Relaxed structures: SiO2

Films of SiO2 with (100) faces were cut to different thicknesses. Each has the bulk's composition, and bare surfaces. The in-plane lattice was held at the bulk's, and all atoms relaxed.

SiO2 (P21), relaxed in PBE (GPAW):
{"group": "P2_1", "cell": {"a": 5.033, "b": 8.415, "c": 5.112, "beta": 119.45}, "sites": [["O", "2a", 0.1037, 0.5419, 0.5697], ["O", "2a", 0.3214, 0.9996, 0.0013], ["O", "2a", 0.3453, 0.2491, 0.6902], ["O", "2a", 0.467, 0.956, 0.572], ["Si", "2a", 0.2593, 0.0619, 0.6725], ["Si", "2a", 0.4124, 0.4364, 0.6708]]}

The (100) surface of SiO2 (P21), 4.4 Å film, relaxed in PBE (GPAW):
12
Lattice="5.1132 0 0 0 8.4124 0 0 0 16.4889" pbc="T T F"
O 1.242 4.564 7.099
O 1.237 8.07 7.099
O 2.401 2.11 7.569
Si 2.272 0.566 8.069
Si 2.277 3.655 8.069
O 3.794 0.005 8.245
O 3.8 4.211 8.244
Si 0.209 4.772 8.42
Si 0.205 7.861 8.42
O 0.081 6.316 8.92
O 1.239 0.358 9.39
O 1.244 3.864 9.39

The (100) surface of SiO2 (P21), 13.1 Å film, relaxed in PBE (GPAW):
36
Lattice="5.1132 0 0 0 8.4124 0 0 0 25.249" pbc="T T F"
O 2.326 5 6.618
O 2.257 2.239 7.211
O 0.75 8.376 7.488
Si 2.144 0.738 7.616
Si 2.507 3.935 7.723
O 3.325 8.237 8.161
O 3.983 3.693 8.479
Si 4.841 7.779 8.66
O 4.938 6.197 8.832
O 1.457 3.989 9.048
Si 5.078 4.6 9.256
O 0.123 0.207 10.003
O 4.779 4.586 10.889
Si 4.862 0.47 11.593
O 4.915 2.071 11.849
O 3.354 8.298 11.84
Si 5.103 3.657 12.186
O 0.804 8.079 12.538
O 1.526 3.873 12.711
Si 2.341 7.863 13.063
O 4.09 4.091 13.409
O 2.529 6.278 13.4
Si 2.582 4.676 13.656
O 2.665 0.379 14.36
O 2.207 4.414 15.246
Si 2.366 0.393 15.993
O 0.873 8.195 16.201
O 2.506 1.991 16.417
Si 2.603 3.572 16.589
O 3.461 7.899 16.77
O 4.119 4.03 17.088
Si 4.937 8.141 17.526
Si 0.187 4.944 17.632
O 1.581 4.17 17.761
O 0.074 6.445 18.038
O 0.005 0.794 18.631
